Relaxed structures: TiNbMoAl

In TiNbMoAl, a fraction x of the Nb atoms was replaced by Ta. Every composition used one cell of 12 atoms with 3 of these sites, and the atoms and the lattice relaxed.

TiNbMoAl (P4mm), relaxed in BLYP (VASP):
{"group": "P4mm", "cell": {"a": 3.319, "c": 6.209}, "sites": [["Al", "1b", 0.5, 0.5, 0.2578], ["Mo", "1b", 0.5, 0.5, 0.7664], ["Nb", "1a", 0, 0, 0.5229], ["Ti", "1a", 0, 0, 0.9998]]}

TiNbMoAl (started in P4mm), relaxed in GAM (VASP):
{"group": "Cmm2", "cell": {"a": 4.627, "b": 4.628, "c": 6.113}, "sites": [["Al", "2b", 0, 0.5, 0.7425], ["Mo", "2b", 0, 0.5, 0.2347], ["Nb", "2a", 0, 0, 0.4807], ["Ti", "2a", 0, 0, 0.9952]]}

Ti3TaNb2Mo3Al3 (Cmm2), relaxed in PBEsol (our DFT code):
{"group": "Cmm2", "cell": {"a": 4.589, "b": 13.767, "c": 6.095}, "sites": [["Al", "2b", 0, 0.5, 0.2569], ["Al", "4e", 0, 0.1669, 0.258], ["Mo", "2b", 0, 0.5, 0.766], ["Mo", "4e", 0, 0.1667, 0.7659], ["Nb", "4e", 0, 0.3341, 0.5237], ["Ta", "2a", 0, 0, 0.5244], ["Ti", "2a", 0, 0, 0.9995], ["Ti", "4e", 0, 0.3331, 0.9993]]}

Ti3TaNb2Mo3Al3 (Cmm2), relaxed in BLYP (VASP):
{"group": "Cmm2", "cell": {"a": 4.699, "b": 14.097, "c": 6.198}, "sites": [["Al", "2b", 0, 0.5, 0.7429], ["Al", "4e", 0, 0.1668, 0.7417], ["Mo", "2b", 0, 0.5, 0.2342], ["Mo", "4e", 0, 0.1667, 0.2342], ["Nb", "4e", 0, 0.334, 0.4775], ["Ta", "2a", 0, 0, 0.4764], ["Ti", "2a", 0, 0, 0.9997], ["Ti", "4e", 0, 0.333, 0.9997]]}

Ti3TaNb2Mo3Al3 (Cmm2), relaxed in GAM (VASP):
{"group": "Cmm2", "cell": {"a": 4.629, "b": 13.892, "c": 6.106}, "sites": [["Al", "2b", 0, 0.5, 0.7431], ["Al", "4e", 0, 0.1667, 0.742], ["Mo", "2b", 0, 0.5, 0.2351], ["Mo", "4e", 0, 0.1667, 0.2351], ["Nb", "4e", 0, 0.334, 0.481], ["Ta", "2a", 0, 0, 0.4797], ["Ti", "2a", 0, 0, 0.9955], ["Ti", "4e", 0, 0.3331, 0.995]]}

Ti3TaNb2Mo3Al3 (Cmm2), relaxed in HSE06 (our DFT code):
{"group": "Cmm2", "cell": {"a": 4.606, "b": 13.825, "c": 6.137}, "sites": [["Al", "2b", 0, 0.5, 0.7425], ["Al", "4e", 0, 0.167, 0.7412], ["Mo", "2b", 0, 0.5, 0.2342], ["Mo", "4e", 0, 0.1667, 0.2343], ["Nb", "4e", 0, 0.3341, 0.4749], ["Ta", "2a", 0, 0, 0.474], ["Ti", "2a", 0, 0, 0.0023], ["Ti", "4e", 0, 0.3331, 0.0028]]}

Ti3Ta2NbMo3Al3 (Cmm2), relaxed in PBEsol (our DFT code):
{"group": "Cmm2", "cell": {"a": 4.592, "b": 13.777, "c": 6.087}, "sites": [["Al", "2b", 0, 0.5, 0.7414], ["Al", "4e", 0, 0.1664, 0.7427], ["Mo", "2b", 0, 0.5, 0.2346], ["Mo", "4e", 0, 0.1666, 0.2345], ["Nb", "2a", 0, 0, 0.4766], ["Ta", "4e", 0, 0.3326, 0.4758], ["Ti", "2a", 0, 0, 0.0003], ["Ti", "4e", 0, 0.3336, 0.0002]]}

TiTaMoAl (Cmm2), relaxed in r2SCAN (our DFT code):
{"group": "Cmm2", "cell": {"a": 4.628, "b": 4.629, "c": 6.113}, "sites": [["Al", "2b", 0, 0.5, 0.7413], ["Mo", "2b", 0, 0.5, 0.2361], ["Ta", "2a", 0, 0, 0.4762], ["Ti", "2a", 0, 0, 0.9995]]}

TiTaMoAl (started in Cmm2), relaxed in PBEsol (our DFT code):
{"group": "P4mm", "cell": {"a": 3.249, "c": 6.082}, "sites": [["Al", "1b", 0.5, 0.5, 0.2578], ["Mo", "1b", 0.5, 0.5, 0.765], ["Ta", "1a", 0, 0, 0.5241], ["Ti", "1a", 0, 0, 0.0001]]}

TiTaMoAl (started in Cmm2), relaxed in GAM (VASP):
{"group": "P4mm", "cell": {"a": 3.276, "c": 6.093}, "sites": [["Al", "1b", 0.5, 0.5, 0.7421], ["Mo", "1b", 0.5, 0.5, 0.236], ["Ta", "1a", 0, 0, 0.4801], ["Ti", "1a", 0, 0, 0.9949]]}
